Relaxed structures: MoCr3Rh4

Films of MoCr3Rh4 with (100) faces were cut to different thicknesses. Each has the bulk's composition, and bare surfaces. Indices refer to the conventional cell of the ordered crystal (I4/mmm). On the tetragonal axes of the simpler crystal in which Cr and Mo aren't told apart, (100) is of the type {110}. The in-plane lattice was held at the bulk's, and all atoms relaxed.

The (100) surface of MoCr3Rh4 (I4/mmm), 3.7 Å film, spin-polarized, not the ground state, relaxed in PBEsol:
16
Lattice="14.8445 0 0 0 3.7307 0 0 0 14.8653" pbc="T T F"
Cr 3.723 1.865 6.427
Cr 11.121 1.865 6.427
Rh 2.023 0 6.531
Rh 5.491 0 6.523
Rh 9.353 0 6.523
Rh 12.822 0 6.531
Cr 0 1.865 6.634
Mo 7.422 1.865 6.681
Mo 0 0 8.184
Cr 7.422 0 8.231
Rh 1.931 1.865 8.342
Rh 5.4 1.865 8.334
Rh 9.445 1.865 8.334
Rh 12.913 1.865 8.342
Cr 3.699 0 8.438
Cr 11.146 0 8.438

The (100) surface of MoCr3Rh4 (I4/mmm), 5.6 Å film, spin-polarized, not the ground state, relaxed in PBEsol (doubtful):
24
Lattice="14.8445 0 0 0 3.7307 0 0 0 16.7307" pbc="T T F"
Rh 1.896 0 6.5
Rh 5.614 0 6.513
Rh 9.231 0 6.513
Rh 12.948 0 6.5
Mo 7.422 1.865 6.546
Cr 0 1.865 6.56
Cr 3.717 1.865 6.6
Cr 11.127 1.865 6.6
Mo 0 0 8.365
Cr 3.713 0 8.365
Cr 7.422 0 8.365
Cr 11.132 0 8.365
Rh 1.887 1.865 8.365
Rh 5.615 1.865 8.365
Rh 9.229 1.865 8.365
Rh 12.957 1.865 8.365
Cr 3.717 1.865 10.131
Cr 11.127 1.865 10.131
Rh 1.896 0 10.231
Rh 5.614 0 10.218
Rh 9.231 0 10.218
Rh 12.948 0 10.231
Cr 0 1.865 10.171
Mo 7.422 1.865 10.185

The (100) surface of MoCr3Rh4 (I4/mmm), 7.5 Å film, spin-polarized, not the ground state, relaxed in PBEsol (doubtful):
32
Lattice="14.8445 0 0 0 3.7307 0 0 0 18.596" pbc="T T F"
Rh 1.898 0 6.532
Rh 5.565 0 6.472
Rh 9.279 0 6.472
Rh 12.946 0 6.532
Cr 0 1.865 6.486
Cr 3.656 1.865 6.619
Mo 7.422 1.865 6.593
Cr 11.188 1.865 6.619
Cr 3.713 0 8.291
Cr 7.422 0 8.267
Cr 11.131 0 8.291
Rh 5.538 1.865 8.319
Rh 9.307 1.865 8.319
Mo 0 0 8.378
Rh 1.896 1.865 8.425
Rh 12.948 1.865 8.425
Rh 5.526 0 10.171
Rh 9.318 0 10.171
Mo 7.422 1.865 10.218
Rh 1.884 0 10.277
Rh 12.96 0 10.277
Cr 0 1.865 10.329
Cr 3.709 1.865 10.305
Cr 11.135 1.865 10.305
Mo 0 0 12.003
Cr 3.766 0 11.977
Cr 11.079 0 11.977
Cr 7.422 0 12.11
Rh 1.857 1.865 12.124
Rh 5.524 1.865 12.064
Rh 9.321 1.865 12.064
Rh 12.988 1.865 12.124

The (100) surface of MoCr3Rh4 (I4/mmm), 9.3 Å film, spin-polarized, not the ground state, relaxed in PBEsol (doubtful):
40
Lattice="14.8445 0 0 0 3.7307 0 0 0 20.4613" pbc="T T F"
Rh 1.932 0 6.48
Rh 5.572 0 6.486
Rh 9.273 0 6.486
Rh 12.913 0 6.48
Cr 0 1.865 6.459
Cr 3.687 1.865 6.615
Mo 7.422 1.865 6.591
Cr 11.157 1.865 6.615
Mo 0 0 8.346
Cr 3.707 0 8.348
Cr 7.422 0 8.268
Cr 11.137 0 8.348
Rh 5.568 1.865 8.345
Rh 9.276 1.865 8.345
Rh 1.87 1.865 8.371
Rh 12.975 1.865 8.371
Rh 1.882 0 10.231
Rh 5.551 0 10.231
Rh 9.293 0 10.231
Rh 12.962 0 10.231
Cr 0 1.865 10.231
Cr 3.689 1.865 10.231
Mo 7.422 1.865 10.231
Cr 11.156 1.865 10.231
Mo 0 0 12.115
Cr 3.707 0 12.113
Cr 11.137 0 12.113
Rh 1.87 1.865 12.091
Rh 5.568 1.865 12.116
Rh 9.276 1.865 12.116
Rh 12.975 1.865 12.091
Cr 7.422 0 12.193
Cr 3.687 1.865 13.847
Cr 11.157 1.865 13.847
Mo 7.422 1.865 13.871
Rh 1.932 0 13.981
Rh 5.572 0 13.975
Rh 9.273 0 13.975
Rh 12.913 0 13.981
Cr 0 1.865 14.003
